Relaxed structures: AlSn11Ge16Te28

A second Al atom was put on Sn sites at different distances from the first, in Al-doped Sn3Ge4Te7. All runs used one cell of 56 atoms, in which the atoms and the lattice relaxed.

AlSn11Ge16Te28 (Cm), relaxed in PBEsol:
{"group": "Cm", "cell": {"a": 14.721, "b": 8.527, "c": 25.412, "beta": 101.07}, "sites": [["Al", "2a", 0.3521, 0.5, 0.5753], ["Ge", "2a", 0.0669, 0.5, 0.7157], ["Ge", "2a", 0.067, 0, 0.7194], ["Ge", "2a", 0.1374, 0, 0.4383], ["Ge", "2a", 0.1391, 0.5, 0.4343], ["Ge", "2a", 0.2082, 0.5, 0.1451], ["Ge", "2a", 0.2085, 0, 0.1445], ["Ge", "2a", 0.2788, 0, 0.8533], ["Ge", "2a", 0.2789, 0.5, 0.8542], ["Ge", "4b", 0.0292, 0.251, 0.8542], ["Ge", "4b", 0.3181, 0.2515, 0.7192], ["Ge", "4b", 0.3874, 0.2503, 0.4338], ["Ge", "4b", 0.4581, 0.2503, 0.1445], ["Sn", "2a", 0.353, 0, 0.5766], ["Sn", "2a", 0.423, 0, 0.2913], ["Sn", "2a", 0.4238, 0.5, 0.2895], ["Sn", "2a", 0.4933, 0.5, 0.9993], ["Sn", "2a", 0.4934, 0, 0.9994], ["Sn", "4b", 0.1025, 0.2495, 0.5764], ["Sn", "4b", 0.1724, 0.2495, 0.289], ["Sn", "4b", 0.2432, 0.2497, 0.9993], ["Te", "2a", 0.0594, 0.5, 0.2037], ["Te", "2a", 0.0604, 0, 0.2032], ["Te", "2a", 0.1306, 0.5, 0.9142], ["Te", "2a", 0.1309, 0, 0.9133], ["Te", "2a", 0.2079, 0, 0.646], ["Te", "2a", 0.2143, 0.5, 0.6418], ["Te", "2a", 0.2765, 0, 0.3597], ["Te", "2a", 0.2786, 0.5, 0.358], ["Te", "2a", 0.3487, 0.5, 0.0691], ["Te", "2a", 0.3489, 0, 0.0691], ["Te", "2a", 0.419, 0.5, 0.7797], ["Te", "2a", 0.4205, 0, 0.778], ["Te", "2a", 0.4832, 0.5, 0.4957], ["Te", "2a", 0.4898, 0, 0.4921], ["Te", "4b", 0.0297, 0.2485, 0.3601], ["Te", "4b", 0.0988, 0.2499, 0.0693], ["Te", "4b", 0.1679, 0.2524, 0.7779], ["Te", "4b", 0.2435, 0.2573, 0.4953], ["Te", "4b", 0.3104, 0.2497, 0.2042], ["Te", "4b", 0.3804, 0.249, 0.9134], ["Te", "4b", 0.4523, 0.2619, 0.6417]]}

AlSn11Ge16Te28 (Cm), relaxed in r2SCAN:
{"group": "Cm", "cell": {"a": 14.849, "b": 8.592, "c": 26.572, "beta": 100.66}, "sites": [["Al", "2a", 0.1454, 0, 0.4214], ["Ge", "2a", 0.2205, 0.5, 0.143], ["Ge", "2a", 0.2206, 0, 0.1431], ["Ge", "2a", 0.291, 0.5, 0.8523], ["Ge", "2a", 0.2913, 0, 0.8521], ["Ge", "2a", 0.3605, 0, 0.5628], ["Ge", "2a", 0.3625, 0.5, 0.559], ["Ge", "2a", 0.4319, 0, 0.2801], ["Ge", "2a", 0.4327, 0.5, 0.2787], ["Ge", "4b", 0.0414, 0.2499, 0.8524], ["Ge", "4b", 0.1122, 0.2493, 0.5628], ["Ge", "4b", 0.1814, 0.2488, 0.2788], ["Ge", "4b", 0.4703, 0.2495, 0.143], ["Sn", "2a", 0.0058, 0.5, 0.9977], ["Sn", "2a", 0.0059, 0, 0.9976], ["Sn", "2a", 0.0753, 0, 0.7072], ["Sn", "2a", 0.0766, 0.5, 0.7061], ["Sn", "2a", 0.1474, 0.5, 0.4221], ["Sn", "4b", 0.256, 0.25, 0.9978], ["Sn", "4b", 0.3268, 0.2503, 0.7077], ["Sn", "4b", 0.3965, 0.2509, 0.4221], ["Te", "2a", 0.0107, 0.5, 0.5097], ["Te", "2a", 0.0175, 0, 0.5058], ["Te", "2a", 0.0803, 0.5, 0.2247], ["Te", "2a", 0.0816, 0, 0.2239], ["Te", "2a", 0.1518, 0.5, 0.9341], ["Te", "2a", 0.152, 0, 0.9341], ["Te", "2a", 0.2221, 0, 0.6445], ["Te", "2a", 0.224, 0.5, 0.6433], ["Te", "2a", 0.2864, 0, 0.3626], ["Te", "2a", 0.293, 0.5, 0.358], ["Te", "2a", 0.3697, 0.5, 0.0889], ["Te", "2a", 0.3699, 0, 0.0886], ["Te", "2a", 0.4401, 0.5, 0.7986], ["Te", "2a", 0.441, 0, 0.7985], ["Te", "4b", 0.0482, 0.2392, 0.3623], ["Te", "4b", 0.1199, 0.2504, 0.0889], ["Te", "4b", 0.1903, 0.25, 0.7981], ["Te", "4b", 0.2578, 0.2444, 0.507], ["Te", "4b", 0.3322, 0.2487, 0.2249], ["Te", "4b", 0.4019, 0.25, 0.9339], ["Te", "4b", 0.4715, 0.2506, 0.643]]}

AlSn5Ge8Te14 (P1), close pair, relaxed in PBEsol:
56
Lattice="-0.0276 -8.4997 -0.0167 -7.3362 -4.2741 -0.1722 -4.346 -0.0641 -24.9662" pbc="T T T"
Te -9.182 -8.576 -23.359
Te -5.515 -6.437 -23.272
Te -9.17 -4.324 -23.35
Te -5.5 -2.189 -23.264
Ge -10.459 -10.701 -21.509
Ge -10.454 -6.448 -21.522
Ge -6.8 -8.561 -21.444
Ge -6.777 -4.314 -21.415
Te -8.035 -10.684 -19.963
Te -8.035 -6.444 -19.971
Te -4.381 -8.557 -19.893
Te -4.353 -4.298 -19.869
Sn -9.3 -4.319 -17.883
Sn -9.304 -8.559 -17.827
Sn -5.646 -6.432 -17.805
Sn -5.622 -2.172 -17.733
Te -6.895 -4.319 -16.06
Te -6.883 -8.534 -16.013
Te -3.24 -6.432 -15.982
Te -3.201 -2.147 -15.918
Ge -8.186 -10.69 -14.262
Ge -8.169 -6.432 -14.155
Ge -4.504 -4.303 -14.168
Ge -4.514 -8.545 -14.078
Te -9.454 -8.628 -12.759
Te -5.773 -2.241 -12.665
Te -5.688 -6.336 -12.568
Te -9.342 -4.224 -12.645
Sn -7.028 -8.548 -10.73
Al -3.37 -6.421 -10.652
Al -7.025 -4.308 -10.73
Sn -3.346 -2.161 -10.636
Te -8.342 -10.771 -9.233
Te -8.208 -6.326 -9.1
Te -4.66 -4.384 -9.138
Te -4.554 -8.439 -9.023
Ge -5.889 -10.668 -7.241
Ge -5.872 -6.394 -7.183
Ge -2.218 -8.506 -7.105
Ge -2.207 -4.281 -7.146
Te -7.131 -8.552 -5.744
Te -7.098 -4.265 -5.695
Te -3.449 -2.165 -5.65
Te -3.444 -6.378 -5.617
Ge -4.738 -8.522 -3.798
Ge -4.727 -4.273 -3.775
Ge -1.073 -6.386 -3.698
Ge -1.056 -2.135 -3.704
Te -5.981 -10.642 -2.316
Te -5.974 -6.406 -2.315
Te -2.32 -8.519 -2.238
Te -2.299 -4.255 -2.221
Sn -7.245 -8.526 -0.207
Sn -7.235 -4.268 -0.198
Sn -3.581 -6.381 -0.12
Sn -3.563 -2.14 -0.113

AlSn5Ge8Te14 (P1), close pair, relaxed in r2SCAN:
56
Lattice="-0.0336 -8.5563 -0.0107 -7.3931 -4.3074 -0.1665 -4.3405 -0.0475 -26.2462" pbc="T T T"
Sn -11.645 -8.634 -26.351
Sn -7.951 -6.475 -26.267
Sn -11.631 -4.35 -26.345
Sn -7.932 -2.202 -26.263
Te -9.22 -8.62 -24.626
Te -9.205 -4.339 -24.62
Te -5.526 -6.464 -24.542
Te -5.507 -2.188 -24.537
Ge -10.499 -10.75 -22.51
Ge -10.488 -6.474 -22.509
Ge -6.808 -8.598 -22.431
Ge -6.786 -4.318 -22.421
Te -8.068 -10.74 -21.036
Te -4.376 -8.588 -20.962
Te -8.056 -6.464 -21.04
Te -4.354 -4.308 -20.947
Sn -9.33 -4.327 -18.68
Sn -9.331 -8.584 -18.647
Sn -5.65 -6.451 -18.603
Sn -5.618 -2.152 -18.558
Te -6.899 -4.309 -16.956
Te -6.901 -8.57 -16.905
Te -3.219 -6.433 -16.878
Te -3.187 -2.138 -16.816
Ge -8.222 -10.746 -14.89
Ge -8.197 -6.452 -14.808
Ge -4.509 -4.314 -14.801
Ge -4.517 -8.577 -14.73
Te -9.482 -8.632 -13.485
Te -5.769 -2.2 -13.396
Te -5.704 -6.37 -13.259
Te -9.384 -4.245 -13.337
Sn -7.079 -8.613 -11.254
Al -7.109 -4.387 -11.189
Sn -3.366 -2.181 -11.165
Al -3.429 -6.512 -11.111
Te -8.414 -10.854 -9.84
Te -4.7 -4.422 -9.751
Te -8.284 -6.399 -9.672
Te -4.605 -8.523 -9.594
Ge -5.947 -10.75 -7.484
Ge -5.923 -6.454 -7.479
Ge -2.243 -8.578 -7.401
Ge -2.233 -4.318 -7.396
Te -7.193 -8.612 -6.088
Te -7.166 -4.317 -6.061
Te -3.486 -6.441 -5.983
Te -3.48 -2.18 -5.999
Ge -4.777 -8.586 -3.877
Ge -4.763 -4.311 -3.875
Ge -1.083 -6.435 -3.798
Ge -1.063 -2.154 -3.788
Te -6.041 -10.727 -2.487
Te -6.025 -6.453 -2.481
Te -2.346 -8.578 -2.403
Te -2.327 -4.295 -2.398

AlSn5Ge8Te14 (Cm), middle pair, relaxed in PBEsol:
{"group": "Cm", "cell": {"a": 14.715, "b": 8.495, "c": 25.22, "beta": 101.13}, "sites": [["Al", "2a", 0.3522, 0.5, 0.5739], ["Al", "2a", 0.4235, 0.5, 0.2878], ["Ge", "2a", 0.0647, 0.5, 0.7165], ["Ge", "2a", 0.0653, 0, 0.7177], ["Ge", "2a", 0.1368, 0.5, 0.4271], ["Ge", "2a", 0.1378, 0, 0.4358], ["Ge", "2a", 0.2096, 0.5, 0.1467], ["Ge", "2a", 0.2114, 0, 0.1493], ["Ge", "2a", 0.2773, 0, 0.8539], ["Ge", "2a", 0.2787, 0.5, 0.8546], ["Ge", "4b", 0.0281, 0.2506, 0.8538], ["Ge", "4b", 0.3161, 0.2527, 0.7176], ["Ge", "4b", 0.3876, 0.2517, 0.4316], ["Ge", "4b", 0.4586, 0.2517, 0.146], ["Sn", "2a", 0.3504, 0, 0.5726], ["Sn", "2a", 0.4239, 0, 0.2913], ["Sn", "2a", 0.4933, 0.5, 0.0003], ["Sn", "2a", 0.4944, 0, 0.0021], ["Sn", "4b", 0.1014, 0.2494, 0.5742], ["Sn", "4b", 0.1733, 0.2504, 0.2888], ["Sn", "4b", 0.2428, 0.2494, 0.0001], ["Te", "2a", 0.0558, 0, 0.2091], ["Te", "2a", 0.0605, 0.5, 0.2052], ["Te", "2a", 0.1306, 0.5, 0.9154], ["Te", "2a", 0.1308, 0, 0.9143], ["Te", "2a", 0.2083, 0, 0.6453], ["Te", "2a", 0.215, 0.5, 0.6403], ["Te", "2a", 0.2774, 0, 0.3609], ["Te", "2a", 0.2866, 0.5, 0.3543], ["Te", "2a", 0.3484, 0, 0.0727], ["Te", "2a", 0.3492, 0.5, 0.0705], ["Te", "2a", 0.4191, 0.5, 0.7799], ["Te", "2a", 0.4197, 0, 0.7778], ["Te", "2a", 0.4828, 0.5, 0.4962], ["Te", "2a", 0.4915, 0, 0.4899], ["Te", "4b", 0.0254, 0.2366, 0.3567], ["Te", "4b", 0.1004, 0.248, 0.0723], ["Te", "4b", 0.1679, 0.2523, 0.7781], ["Te", "4b", 0.243, 0.2622, 0.4939], ["Te", "4b", 0.3155, 0.2576, 0.2088], ["Te", "4b", 0.3808, 0.2484, 0.9148], ["Te", "4b", 0.4517, 0.261, 0.6407]]}

AlSn5Ge8Te14 (Cm), middle pair, relaxed in r2SCAN:
{"group": "Cm", "cell": {"a": 14.819, "b": 8.544, "c": 26.445, "beta": 100.68}, "sites": [["Al", "2a", 0.3536, 0.5, 0.5767], ["Al", "2a", 0.4246, 0.5, 0.2923], ["Ge", "2a", 0.0661, 0, 0.7205], ["Ge", "2a", 0.0667, 0.5, 0.7199], ["Ge", "2a", 0.1379, 0.5, 0.4326], ["Ge", "2a", 0.1383, 0, 0.4383], ["Ge", "2a", 0.2107, 0.5, 0.15], ["Ge", "2a", 0.211, 0, 0.1532], ["Ge", "2a", 0.279, 0, 0.8576], ["Ge", "2a", 0.279, 0.5, 0.8577], ["Ge", "4b", 0.0289, 0.2505, 0.8574], ["Ge", "4b", 0.3167, 0.2517, 0.7203], ["Ge", "4b", 0.3882, 0.2518, 0.4343], ["Ge", "4b", 0.4594, 0.2515, 0.1499], ["Sn", "2a", 0.3506, 0, 0.5754], ["Sn", "2a", 0.4235, 0, 0.2928], ["Sn", "2a", 0.4947, 0, 0.0054], ["Sn", "2a", 0.4948, 0.5, 0.0041], ["Sn", "4b", 0.1022, 0.2487, 0.5756], ["Sn", "4b", 0.1741, 0.2492, 0.2914], ["Sn", "4b", 0.2437, 0.2493, 0.0039], ["Te", "2a", 0.0568, 0, 0.2067], ["Te", "2a", 0.0605, 0.5, 0.2034], ["Te", "2a", 0.1301, 0.5, 0.9125], ["Te", "2a", 0.1304, 0, 0.9121], ["Te", "2a", 0.2067, 0, 0.6408], ["Te", "2a", 0.2132, 0.5, 0.6356], ["Te", "2a", 0.2771, 0, 0.3568], ["Te", "2a", 0.2847, 0.5, 0.3512], ["Te", "2a", 0.3477, 0, 0.069], ["Te", "2a", 0.3486, 0.5, 0.0678], ["Te", "2a", 0.4182, 0.5, 0.7759], ["Te", "2a", 0.4189, 0, 0.7749], ["Te", "2a", 0.4829, 0.5, 0.4925], ["Te", "2a", 0.49, 0, 0.4881], ["Te", "4b", 0.024, 0.2382, 0.3528], ["Te", "4b", 0.0995, 0.2487, 0.0691], ["Te", "4b", 0.1675, 0.2513, 0.7752], ["Te", "4b", 0.2421, 0.2589, 0.4911], ["Te", "4b", 0.314, 0.2565, 0.2068], ["Te", "4b", 0.3803, 0.2493, 0.9123], ["Te", "4b", 0.4511, 0.2609, 0.636]]}

AlSn5Ge8Te14 (Cm), far pair, relaxed in PBEsol:
{"group": "Cm", "cell": {"a": 14.68, "b": 8.491, "c": 25.32, "beta": 101.12}, "sites": [["Al", "2a", 0.0764, 0.5, 0.711], ["Al", "2a", 0.1481, 0, 0.4267], ["Ge", "2a", 0.2216, 0, 0.1458], ["Ge", "2a", 0.2217, 0.5, 0.1456], ["Ge", "2a", 0.2904, 0, 0.8497], ["Ge", "2a", 0.2905, 0.5, 0.8544], ["Ge", "2a", 0.3621, 0.5, 0.5679], ["Ge", "2a", 0.363, 0, 0.5683], ["Ge", "2a", 0.4345, 0, 0.2845], ["Ge", "2a", 0.4345, 0.5, 0.2815], ["Ge", "4b", 0.0415, 0.2507, 0.8543], ["Ge", "4b", 0.1125, 0.2503, 0.5681], ["Ge", "4b", 0.1839, 0.249, 0.2816], ["Ge", "4b", 0.4717, 0.2495, 0.1457], ["Sn", "2a", 0.0062, 0, 0.9975], ["Sn", "2a", 0.0069, 0.5, 0.9998], ["Sn", "2a", 0.0772, 0, 0.7116], ["Sn", "2a", 0.1486, 0.5, 0.4252], ["Sn", "4b", 0.2572, 0.2492, 0], ["Sn", "4b", 0.3272, 0.2506, 0.7113], ["Sn", "4b", 0.3983, 0.2505, 0.4253], ["Te", "2a", 0.01, 0.5, 0.5082], ["Te", "2a", 0.0155, 0, 0.5058], ["Te", "2a", 0.0797, 0.5, 0.2218], ["Te", "2a", 0.0809, 0, 0.2203], ["Te", "2a", 0.151, 0.5, 0.9296], ["Te", "2a", 0.1516, 0, 0.928], ["Te", "2a", 0.2144, 0.5, 0.6441], ["Te", "2a", 0.2211, 0, 0.6415], ["Te", "2a", 0.2851, 0, 0.3592], ["Te", "2a", 0.292, 0.5, 0.3542], ["Te", "2a", 0.3689, 0, 0.0853], ["Te", "2a", 0.369, 0.5, 0.0852], ["Te", "2a", 0.4392, 0.5, 0.7956], ["Te", "2a", 0.4439, 0, 0.7914], ["Te", "4b", 0.0474, 0.2379, 0.3589], ["Te", "4b", 0.119, 0.25, 0.0853], ["Te", "4b", 0.1852, 0.2585, 0.7916], ["Te", "4b", 0.2569, 0.243, 0.5063], ["Te", "4b", 0.3322, 0.2476, 0.2218], ["Te", "4b", 0.3993, 0.2476, 0.928], ["Te", "4b", 0.4756, 0.2402, 0.6439]]}

AlSn5Ge8Te14 (Cm), far pair, relaxed in r2SCAN:
{"group": "Cm", "cell": {"a": 14.82, "b": 8.532, "c": 26.51, "beta": 100.7}, "sites": [["Al", "2a", 0.3509, 0.5, 0.577], ["Al", "2a", 0.4245, 0, 0.2928], ["Ge", "2a", 0.0657, 0, 0.7208], ["Ge", "2a", 0.0657, 0.5, 0.7195], ["Ge", "2a", 0.138, 0.5, 0.4348], ["Ge", "2a", 0.139, 0, 0.4369], ["Ge", "2a", 0.2108, 0, 0.1497], ["Ge", "2a", 0.2113, 0.5, 0.1531], ["Ge", "2a", 0.2786, 0.5, 0.8574], ["Ge", "2a", 0.2788, 0, 0.8578], ["Ge", "4b", 0.0288, 0.2503, 0.8576], ["Ge", "4b", 0.3163, 0.2508, 0.7208], ["Ge", "4b", 0.388, 0.2501, 0.4347], ["Ge", "4b", 0.4595, 0.2485, 0.1496], ["Sn", "2a", 0.351, 0, 0.5763], ["Sn", "2a", 0.4233, 0.5, 0.2912], ["Sn", "2a", 0.4944, 0, 0.0037], ["Sn", "2a", 0.4951, 0.5, 0.0053], ["Sn", "4b", 0.1019, 0.249, 0.5763], ["Sn", "4b", 0.1737, 0.2499, 0.291], ["Sn", "4b", 0.2441, 0.2508, 0.0039], ["Te", "2a", 0.0573, 0.5, 0.2064], ["Te", "2a", 0.0609, 0, 0.2028], ["Te", "2a", 0.1303, 0.5, 0.9122], ["Te", "2a", 0.1304, 0, 0.9123], ["Te", "2a", 0.2065, 0, 0.6411], ["Te", "2a", 0.2125, 0.5, 0.6367], ["Te", "2a", 0.2782, 0.5, 0.3551], ["Te", "2a", 0.2845, 0, 0.3518], ["Te", "2a", 0.3486, 0.5, 0.0689], ["Te", "2a", 0.3487, 0, 0.0676], ["Te", "2a", 0.4179, 0.5, 0.7759], ["Te", "2a", 0.4188, 0, 0.7753], ["Te", "2a", 0.4863, 0.5, 0.4909], ["Te", "2a", 0.4894, 0, 0.4891], ["Te", "4b", 0.0239, 0.2604, 0.352], ["Te", "4b", 0.0996, 0.252, 0.0689], ["Te", "4b", 0.1673, 0.2518, 0.7753], ["Te", "4b", 0.2426, 0.2572, 0.4914], ["Te", "4b", 0.3143, 0.2428, 0.2065], ["Te", "4b", 0.3802, 0.25, 0.9123], ["Te", "4b", 0.4513, 0.2617, 0.6364]]}
